Relaxed structures: InGa2Al3P6

In InGa2Al3P6, one Ga atom in 6 was replaced by Si, Zn or Sn. All runs used one cell of 36 atoms, in which the atoms and the lattice relaxed.

Si substituting for Ga in InGa2Al3P6 (Cm), 1 in 6, relaxed in PBEsol:
36
Lattice="-1.9293 5.6372 -6.3702 -3.9167 4.4884 6.3691 7.7629 4.4813 6.3309" pbc="T T T"
P 0.108 6.688 -2.377
Al 1.944 3.372 -0.014
Al 0.012 6.715 -0.015
Al 3.866 6.764 0.007
Al -5.822 10.097 0.019
Al 1.927 10.119 0.009
P -0.031 2.251 0.625
P -0.025 8.986 0.653
P -1.947 5.637 0.81
P 1.951 5.61 0.793
P -3.882 8.979 0.773
P 3.89 9.007 0.869
In -0.003 2.252 3.143
Ga -3.91 9.002 3.141
Ga 1.914 12.344 3.142
Ga 3.876 2.249 3.153
Ga -1.967 5.622 3.181
Ga 1.961 5.601 3.159
In -0.029 9.012 3.167
Si 3.873 8.99 3.169
P 5.764 8.016 3.945
P 3.785 11.12 3.949
P 3.796 4.425 4.023
P -0.013 4.629 3.999
P -2.074 7.811 4.006
P 2.086 7.829 3.965
P -0.033 11.383 4.018
Al 1.946 7.835 6.348
Al 5.768 7.901 6.331
Al 3.873 11.205 6.332
Al -0.037 4.521 6.353
P 1.91 10.101 7.003
P 3.873 6.724 7.15
P -0.021 6.755 7.147
In 1.911 10.083 9.515
P 3.967 8.889 10.362

Zn substituting for Ga in InGa2Al3P6 (Cm), 1 in 6, relaxed in PBEsol:
36
Lattice="-1.9592 5.6183 -6.3724 -3.8818 4.5061 6.3712 7.8358 4.5266 6.401" pbc="T T T"
Ga -0.008 4.484 -3.169
In -1.965 7.861 -3.167
P 0.114 6.683 -2.348
Al -1.956 3.4 -0.006
Al 1.956 3.381 0.025
Al 0.028 6.727 0.018
Al -3.9 6.76 -0.002
Al 3.901 6.813 0.016
Al 1.99 10.133 0.017
P -0.005 2.238 0.684
P 0.009 9.004 0.677
P -1.947 5.642 0.811
P 1.977 5.63 0.823
P -3.884 8.998 0.827
P 3.919 9.029 0.824
Ga 3.919 2.271 3.199
Ga -1.939 5.638 3.184
Ga 1.964 5.649 3.202
In 5.877 5.678 3.212
In 0.054 8.996 3.201
Zn 3.922 9.026 3.172
Ga 2.005 12.383 3.207
P 3.823 4.468 4.026
P 0.007 4.631 4.024
P -2.017 7.829 4.031
P 2.108 7.823 4.031
P 5.86 8.047 4.045
P 0.029 11.383 4.017
P 3.836 11.193 4.053
Al 0.001 4.539 6.393
Al 2 7.861 6.382
Al 1.993 14.61 6.405
P 1.971 10.14 7.06
P 0.028 6.778 7.2
P 3.95 6.763 7.203
P 4.053 8.965 10.407

Sn substituting for Ga in InGa2Al3P6 (Cm), 1 in 6, relaxed in PBEsol:
36
Lattice="-1.9408 5.6662 -6.424 -3.9362 4.5144 6.4242 7.814 4.5121 6.3901" pbc="T T T"
Ga 1.952 7.921 -3.225
P 0.119 6.72 -2.366
Al -1.971 3.422 0.049
Al 1.96 3.393 -0.008
Al 0.017 6.754 -0.006
Al -3.914 6.796 0.053
P -0.015 9.038 0.644
P 3.921 9.066 0.628
P -0.004 2.254 0.674
P 1.967 5.648 0.795
P -1.953 5.673 0.812
P -3.902 9.052 0.824
In 0.034 2.275 3.197
Ga 1.935 5.601 3.172
Ga -1.965 5.66 3.19
Sn 3.886 9.044 3.177
Ga -3.886 9.057 3.201
In -0.054 9.055 3.165
P 3.799 4.46 4.022
P -0.027 4.647 4.042
P -0.023 11.427 4.017
P -2.066 7.846 4.052
P 1.927 7.769 4.09
P 5.964 7.974 4.071
P 3.812 11.379 4.08
Al -3.879 4.504 6.394
Al -0.035 4.547 6.412
Al 3.862 4.532 6.375
Al -0.041 11.292 6.373
Al 1.938 7.866 6.457
P 1.927 10.162 7.066
P -0.034 6.782 7.244
P 3.908 6.766 7.219
Ga 3.858 6.787 9.599
In 1.926 10.122 9.592
P 4.006 8.973 10.425
